Relaxed structures: Hf3TiN2

Biaxial strain was applied to Hf3TiN2 in the (001) plane. Positive strain is tensile. Indices refer to the conventional cell of the ordered crystal (Amm2). On the tetragonal axes of the simpler crystal in which Ti and Hf aren't told apart, (001) is of the type {110}. The atoms and the rest of the lattice relaxed, so that the only stress is the imposed one.

Hf3TiN2 (Amm2), -1% biaxial strain in the (001) plane, relaxed in r2SCAN (VASP):
{"group": "Amm2", "cell": {"a": 3.161, "b": 7.439, "c": 7.315}, "sites": [["Hf", "2a", 0, 0, 0.2969], ["Hf", "4e", 0.5, 0.2061, 0.9994], ["N", "2a", 0, 0, 0.9924], ["N", "2b", 0.5, 0, 0.511], ["Ti", "2a", 0, 0, 0.7009]]}

Hf3TiN2 (Amm2), -1% biaxial strain in the (001) plane, relaxed in PBEsol (VASP):
{"group": "Amm2", "cell": {"a": 3.14, "b": 7.41, "c": 7.26}, "sites": [["Hf", "2a", 0, 0, 0.297], ["Hf", "4e", 0.5, 0.2063, 0.999], ["N", "2a", 0, 0, 0.992], ["N", "2b", 0.5, 0, 0.5117], ["Ti", "2a", 0, 0, 0.7012]]}

Hf3TiN2 (Amm2), -0.5% biaxial strain in the (001) plane, relaxed in r2SCAN (VASP):
{"group": "Amm2", "cell": {"a": 3.177, "b": 7.476, "c": 7.293}, "sites": [["Hf", "2a", 0, 0, 0.2972], ["Hf", "4e", 0.5, 0.2062, 0.9993], ["N", "2a", 0, 0, 0.9924], ["N", "2b", 0.5, 0, 0.511], ["Ti", "2a", 0, 0, 0.7008]]}

Hf3TiN2 (Amm2), -0.5% biaxial strain in the (001) plane, relaxed in PBEsol (VASP):
{"group": "Amm2", "cell": {"a": 3.156, "b": 7.447, "c": 7.239}, "sites": [["Hf", "2a", 0, 0, 0.2973], ["Hf", "4e", 0.5, 0.2064, 0.9989], ["N", "2a", 0, 0, 0.9921], ["N", "2b", 0.5, 0, 0.5117], ["Ti", "2a", 0, 0, 0.7011]]}

Hf3TiN2 (Amm2), +0.5% biaxial strain in the (001) plane, relaxed in r2SCAN (VASP):
{"group": "Amm2", "cell": {"a": 3.209, "b": 7.551, "c": 7.251}, "sites": [["Hf", "2a", 0, 0, 0.2976], ["Hf", "4e", 0.5, 0.2065, 0.9992], ["N", "2a", 0, 0, 0.9925], ["N", "2b", 0.5, 0, 0.5109], ["Ti", "2a", 0, 0, 0.7007]]}

Hf3TiN2 (Amm2), +0.5% biaxial strain in the (001) plane, relaxed in PBEsol (VASP):
{"group": "Amm2", "cell": {"a": 3.188, "b": 7.522, "c": 7.199}, "sites": [["Hf", "2a", 0, 0, 0.2978], ["Hf", "4e", 0.5, 0.2066, 0.9988], ["N", "2a", 0, 0, 0.9921], ["N", "2b", 0.5, 0, 0.5116], ["Ti", "2a", 0, 0, 0.701]]}

Hf3TiN2 (Amm2), +1% biaxial strain in the (001) plane, relaxed in r2SCAN (VASP):
{"group": "Amm2", "cell": {"a": 3.225, "b": 7.589, "c": 7.23}, "sites": [["Hf", "2a", 0, 0, 0.2978], ["Hf", "4e", 0.5, 0.2068, 0.9991], ["N", "2a", 0, 0, 0.9925], ["N", "2b", 0.5, 0, 0.5109], ["Ti", "2a", 0, 0, 0.7006]]}

Hf3TiN2 (Amm2), +1% biaxial strain in the (001) plane, relaxed in PBEsol (VASP):
{"group": "Amm2", "cell": {"a": 3.204, "b": 7.56, "c": 7.179}, "sites": [["Hf", "2a", 0, 0, 0.298], ["Hf", "4e", 0.5, 0.2067, 0.9987], ["N", "2a", 0, 0, 0.9921], ["N", "2b", 0.5, 0, 0.5116], ["Ti", "2a", 0, 0, 0.7009]]}

Hf3TiN2 (Amm2), +1% biaxial strain in the (001) plane, other dimensions held, relaxed in r2SCAN (VASP):
{"group": "Amm2", "cell": {"a": 3.225, "b": 7.589, "c": 7.272}, "sites": [["Hf", "2a", 0, 0, 0.2979], ["Hf", "4e", 0.5, 0.2065, 0.9992], ["N", "2a", 0, 0, 0.9926], ["N", "2b", 0.5, 0, 0.5107], ["Ti", "2a", 0, 0, 0.7004]]}

Hf3TiN2 (Amm2), +1% biaxial strain in the (001) plane, other dimensions held, relaxed in PBEsol (VASP):
{"group": "Amm2", "cell": {"a": 3.204, "b": 7.56, "c": 7.219}, "sites": [["Hf", "2a", 0, 0, 0.298], ["Hf", "4e", 0.5, 0.2065, 0.9988], ["N", "2a", 0, 0, 0.9922], ["N", "2b", 0.5, 0, 0.5115], ["Ti", "2a", 0, 0, 0.7007]]}
